Computed properties of Ba2SrZr3O9 (Cmm2)

Ba2SrZr3O9 was modelled from Ba2SrTi3O9 (Cm; itself made from BaTiO3 by substitution) by replacing Ti by Zr.

Method
We optimised the atoms and lattice with plane-wave PBEsol in VASP, keeping the symmetry. We then ran SCAN (VASP) on the result. For comparison we relaxed it with the machine-learned potential SevenNet-l3i5.

Computing times, on virtual CPUs of a shared Intel Xeon server
Method | k-points | One run
PBEsol (VASP) | 6×6×8 | 2.8 min on 12 CPUs
SCAN (VASP) | 6×6×8 | 11 min on 8 CPUs
SevenNet-l3i5 | n/a | under 1 s on 1 CPU
One run is the wall time to compute the 15-atom cell from scratch, at fixed geometry with those k-points, plus any analysis of its bands, orbitals and charges, which differs between methods.

Structure
data_Ba2SrZr3O9
_symmetry_space_group_name_H-M 'Cmm2'
_symmetry_Int_Tables_number 35
_cell_length_a 5.895
_cell_length_b 17.668
_cell_length_c 4.167
_cell_angle_alpha 90
_cell_angle_beta 90
_cell_angle_gamma 90
loop_
_atom_site_label
_atom_site_fract_x
_atom_site_fract_y
_atom_site_fract_z
O1 0 0.3364 0.9934
O2 0.25 0.25 0.4921
O3 0.252 0.0823 0.4884
O4 0 0 0.9933
Zr1 0 0.3342 0.4959
Zr2 0 0 0.4969
Sr1 0 0.5 0.0126
Ba1 0 0.1661 0.9971

Zr has 6 O at 2.07 to 2.10 Å.

Properties
Property | PBEsol | SevenNet-l3i5 | SCAN
Band gap (eV) | 3.19 | n/a | 3.79
Formation energy (eV/atom) | −3.403 | −3.218 | n/a
Volume per atom (Å³) | 14.47 | 15.22 | n/a

In PBEsol the gap is indirect; the valence edge is mainly O p; the conduction edge is mainly Zr d.

Stability
At 0 K, SevenNet-l3i5 finds it unstable, with imaginary vibration at the zone centre (down to 43i cm⁻¹). Local-orbital vdW-DF-C09 in the program SIESTA relaxes the crystal into a higher symmetry, or very nearly so.